Hexagonal Hf4TlGaN2 from first principles

This crystal was derived from Hf4InGaN2 (P-6m2) by replacing In by Tl.

Structure relaxed by r2SCAN in the program VASP. Relaxed separately: the machine-learned potential PET-OMat-S.

Computing times, on virtual CPUs of a shared Intel Xeon server
Method | k-points | One run
r2SCAN (VASP) | 13×13×3 | 3.1 min on 2 CPUs
MS1 (VASP) | 13×13×3 | 5.2 min on 1 CPU
SCAN (VASP) | 13×13×3 | 11 min on 1 CPU
HSE06 (VASP) | 10×10×2 | 15 min on 16 CPUs
PET-OMat-S | n/a | under 1 s on 1 CPU
One run is the wall time to compute the 8-atom cell from scratch, at fixed geometry with those k-points, plus any analysis of its bands, orbitals and charges, which differs between methods. HSE06 (VASP) takes its exact exchange from every second k-point along each axis.

The density of states is a broadened average over interpolated bands, and can be 20% or more from the value at the Fermi level itself.

data_Hf4TlGaN2
_symmetry_space_group_name_H-M 'P-6m2'
_symmetry_Int_Tables_number 187
_cell_length_a 3.226
_cell_length_b 3.226
_cell_length_c 14.259
_cell_angle_alpha 90
_cell_angle_beta 90
_cell_angle_gamma 120
loop_
_atom_site_label
_atom_site_fract_x
_atom_site_fract_y
_atom_site_fract_z
N1 0.3333 0.6667 0.2597
Ga1 0 0 0.5
Tl1 0.6667 0.3333 0
Hf1 0.6667 0.3333 0.3472
Hf2 0 0 0.1729

At 0 K, PET-OMat-S finds no imaginary vibration in a supercell of 32 atoms.

Property | r2SCAN | PET-OMat-S
Formation energy (eV/atom) | −1.157 | −1.042
Volume per atom (Å³) | 16.07 | 16.39
Bulk modulus (GPa) | n/a | 144
Density of states at E_F (states/eV per atom) | 0.29 | n/a

It has no band gap in r2SCAN, and the states at the Fermi level are mainly Hf d. It has none in HSE06 either.